Relaxed structures: Be2C

Biaxial strain was applied to Be2C in the (001) plane. Positive strain is tensile. The atoms and the rest of the lattice relaxed, so that the only stress is the imposed one.

Be2C (Fm-3m), relaxed in PBEsol (VASP):
{"group": "Fm-3m", "cell": {"a": 4.316}, "sites": [["Be", "8c", 0.25, 0.25, 0.25], ["C", "4a", 0, 0, 0]]}

Be2C (Fm-3m), -3% biaxial strain in the (001) plane, relaxed in PBEsol (VASP):
{"group": "I4/mmm", "cell": {"a": 2.96, "c": 4.326}, "sites": [["Be", "4d", 0, 0.5, 0.25], ["C", "2a", 0, 0, 0]]}

Be2C (Fm-3m), -1.5% biaxial strain in the (001) plane, relaxed in PBEsol (VASP):
{"group": "I4/mmm", "cell": {"a": 3.006, "c": 4.32}, "sites": [["Be", "4d", 0, 0.5, 0.25], ["C", "2a", 0, 0, 0]]}

Be2C (Fm-3m), +1.5% biaxial strain in the (001) plane, relaxed in PBEsol (VASP):
{"group": "I4/mmm", "cell": {"a": 3.097, "c": 4.312}, "sites": [["Be", "4d", 0, 0.5, 0.25], ["C", "2a", 0, 0, 0]]}

Be2C (Fm-3m), +3% biaxial strain in the (001) plane, relaxed in PBEsol (VASP):
{"group": "I4/mmm", "cell": {"a": 3.143, "c": 4.309}, "sites": [["Be", "4d", 0, 0.5, 0.25], ["C", "2a", 0, 0, 0]]}

Be2C (Fm-3m), +3% biaxial strain in the (001) plane, other dimensions held, relaxed in PBEsol (VASP):
{"group": "I4/mmm", "cell": {"a": 3.143, "c": 4.316}, "sites": [["Be", "4d", 0, 0.5, 0.25], ["C", "2a", 0, 0, 0]]}
